Relaxed structures: In6NP5

One point defect at a time was put into In6NP5: P vacancy (site 3 of 3); N interstitial. The perfect cell has 24 atoms. Its lattice was held, and the atoms relaxed.

In6NP5 (Pmm2), relaxed in r2SCAN+D3(BJ):
{"group": "Pmm2", "cell": {"a": 4.051, "b": 12.252, "c": 5.677}, "sites": [["In", "1a", 0, 0, 0.9389], ["In", "1d", 0.5, 0.5, 0.5159], ["In", "2g", 0, 0.3282, 0.0138], ["In", "2h", 0.5, 0.1436, 0.5137], ["N", "1c", 0.5, 0, 0.7439], ["P", "1b", 0, 0.5, 0.2552], ["P", "2g", 0, 0.1526, 0.2455], ["P", "2h", 0.5, 0.3227, 0.75]]}

A neutral P vacancy (site 3 of 3) in In6NP5 (Pmm2), 24-atom cell, relaxed in r2SCAN:
{"group": "Amm2", "cell": {"a": 12.293, "b": 8.133, "c": 11.422}, "sites": [["In", "2a", 0, 0, 0.0276], ["In", "2a", 0, 0, 0.5306], ["In", "4c", 0.3283, 0, 0.4989], ["In", "4c", 0.3481, 0, 0.9768], ["In", "4e", 0.5, 0.237, 0.7569], ["In", "8f", 0.145, 0.2473, 0.2408], ["N", "4d", 0, 0.2482, 0.1275], ["P", "2b", 0.5, 0, 0.3776], ["P", "4c", 0.1541, 0, 0.3786], ["P", "4c", 0.158, 0, 0.8751], ["P", "8f", 0.3294, 0.2442, 0.1252]]}

A neutral P vacancy (site 3 of 3) in In6NP5 (Pmm2), 24-atom cell, relaxed in PBEsol:
{"group": "Amm2", "cell": {"a": 12.242, "b": 8.09, "c": 11.375}, "sites": [["In", "2a", 0, 0, 0.0279], ["In", "2a", 0, 0, 0.5308], ["In", "4c", 0.3285, 0, 0.4984], ["In", "4c", 0.3499, 0, 0.977], ["In", "4e", 0.5, 0.2342, 0.7568], ["In", "8f", 0.145, 0.2476, 0.2409], ["N", "4d", 0, 0.2484, 0.1272], ["P", "2b", 0.5, 0, 0.3765], ["P", "4c", 0.154, 0, 0.3786], ["P", "4c", 0.1588, 0, 0.8759], ["P", "8f", 0.3293, 0.2442, 0.1253]]}

A neutral P vacancy (site 3 of 3) in In6NP5 (Pmm2), 24-atom cell, relaxed in r2SCAN+D3(BJ):
{"group": "Amm2", "cell": {"a": 12.252, "b": 8.103, "c": 11.354}, "sites": [["In", "2a", 0, 0, 0.0275], ["In", "2a", 0, 0, 0.5308], ["In", "4c", 0.3285, 0, 0.4988], ["In", "4c", 0.3494, 0, 0.9762], ["In", "4e", 0.5, 0.2344, 0.7583], ["In", "8f", 0.1453, 0.2472, 0.2405], ["N", "4d", 0, 0.2482, 0.127], ["P", "2b", 0.5, 0, 0.3771], ["P", "4c", 0.1541, 0, 0.3787], ["P", "4c", 0.1586, 0, 0.8753], ["P", "8f", 0.33, 0.244, 0.1254]]}

A neutral N interstitial in In6NP5 (Pmm2), 24-atom cell, spin-polarized, relaxed in r2SCAN:
25
Lattice="-4.0666 0 -5.7112 4.0666 0 -5.7112 0 -12.2933 0" pbc="T T T"
P -0.119 -10.384 -10.092
P 0.015 -6.15 -9.963
P 0.153 -1.892 -9.951
In 1.846 -10.21 -8.525
In -2.033 -6.147 -8.502
In 2.033 -6.147 -8.485
In -1.946 -1.776 -8.531
N -2.033 0 -7.252
P -2.065 -8.326 -7.167
P -2.002 -3.968 -7.167
N 1.548 -11.847 -7.137
P 1.952 -8.194 -7.065
P 2.114 -4.099 -7.065
N 2.519 -0.447 -7.137
In -0.26 -12.257 -6
In -3.807 -0.036 -6
In 4.037 -8.226 -5.677
In 0.029 -4.067 -5.677
In -0.086 -8.263 -5.595
In -3.981 -4.03 -5.596
P 0.119 -1.909 -4.381
P -0.015 -6.143 -4.251
P -0.153 -10.402 -4.24
In 1.946 -10.517 -2.82
In -1.846 -2.083 -2.814

A neutral N interstitial in In6NP5 (Pmm2), 24-atom cell, spin-polarized, relaxed in PBEsol:
25
Lattice="-4.0448 0 -5.6876 4.0448 0 -5.6876 0 -12.2417 0" pbc="T T T"
P -0.14 -10.346 -10.061
P 0.015 -6.129 -9.92
P 0.164 -1.887 -9.905
In 1.811 -10.154 -8.503
In -2.022 -6.121 -8.463
In -1.924 -1.772 -8.492
In 2.022 -6.121 -8.446
N -2.022 0 -7.224
N 1.542 -11.802 -7.113
P -2.056 -8.291 -7.14
P -1.988 -3.951 -7.14
N 2.503 -0.439 -7.114
P 1.932 -8.16 -7.03
P 2.113 -4.081 -7.031
In -0.267 -12.196 -5.968
In -3.778 -0.046 -5.968
In 4.014 -8.192 -5.656
In 0.031 -4.05 -5.656
In -0.096 -8.225 -5.565
In -3.949 -4.016 -5.565
P 0.14 -1.896 -4.373
P -0.164 -10.355 -4.217
P -0.015 -6.113 -4.232
In 1.924 -10.47 -2.804
In -1.811 -2.087 -2.815

A neutral N interstitial in In6NP5 (Pmm2), 24-atom cell, spin-polarized, relaxed in r2SCAN+D3(BJ):
25
Lattice="-4.0514 0 -5.6768 4.0514 0 -5.6768 0 -12.2519 0" pbc="T T T"
P -0.117 -10.347 -10.034
P 0.016 -6.126 -9.904
P 0.156 -1.877 -9.89
In 1.838 -10.176 -8.469
In -2.026 -6.126 -8.451
In -1.939 -1.77 -8.486
In 2.026 -6.126 -8.432
N -2.026 0 -7.213
N 1.538 -11.805 -7.09
P -2.056 -8.3 -7.129
P -1.995 -3.952 -7.129
N 2.513 -0.447 -7.089
P 1.944 -8.165 -7.019
P 2.108 -4.087 -7.019
In -0.259 -12.222 -5.967
In -3.792 -0.03 -5.967
In -0.088 -8.242 -5.558
In 4.024 -8.195 -5.643
In 0.027 -4.057 -5.643
In -3.964 -4.01 -5.558
P 0.117 -1.905 -4.357
P -0.156 -10.375 -4.213
P -0.016 -6.126 -4.227
In 1.939 -10.481 -2.809
In -1.838 -2.076 -2.792
